Computed properties of ZrPt3Si4 (Pm)

The starting structure is that of PtSi (Pnma), with 1/4 of the Pt replaced by Zr in one ordered arrangement.

How was it computed?
Structure relaxed by PBEsol in the program VASP. Relaxed separately: the machine-learned potential SevenNet-l3i5.

Computing times, on virtual CPUs of a shared server
Method | k-points | One run
PBEsol (VASP) | 6×10×6 | 2.5 min on 1 CPU
SevenNet-l3i5 | n/a | under 1 s on 1 CPU
One run is the wall time to compute the 8-atom cell from scratch, at fixed geometry with those k-points, plus any analysis of its bands, orbitals and charges, which differs between methods.

The density of states is a broadened average over interpolated bands, and can be 20% or more from the value at the Fermi level itself.

Where are the atoms?
data_ZrPt3Si4
_symmetry_space_group_name_H-M 'Pm'
_symmetry_Int_Tables_number 6
_cell_length_a 5.688
_cell_length_b 3.624
_cell_length_c 6.181
_cell_angle_alpha 90
_cell_angle_beta 90.09
_cell_angle_gamma 90
loop_
_atom_site_label
_atom_site_fract_x
_atom_site_fract_y
_atom_site_fract_z
Si1 0.6889 0 0.0559
Si2 0.3272 0.5 0.9101
Si3 0.1483 0 0.4269
Si4 0.8328 0.5 0.599
Zr1 0.4882 0.5 0.3142
Pt1 0.5029 0 0.6792
Pt2 0.0154 0 0.8081
Pt3 0.9964 0.5 0.2067

What does the calculation predict?
Property | Method and value
Formation energy (eV/atom) | PBEsol gives −0.630, SevenNet-l3i5 gives −0.655
Volume per atom (Å³) | PBEsol gives 15.93, SevenNet-l3i5 gives 16.38
Density of states at E_F (states/eV per atom) | PBEsol gives 0.51

It has no band gap in PBEsol, and the states at the Fermi level are mainly Pt d and Zr d.

What is known of its stability?
At 0 K, SevenNet-l3i5 finds a vibration that is very soft or unstable.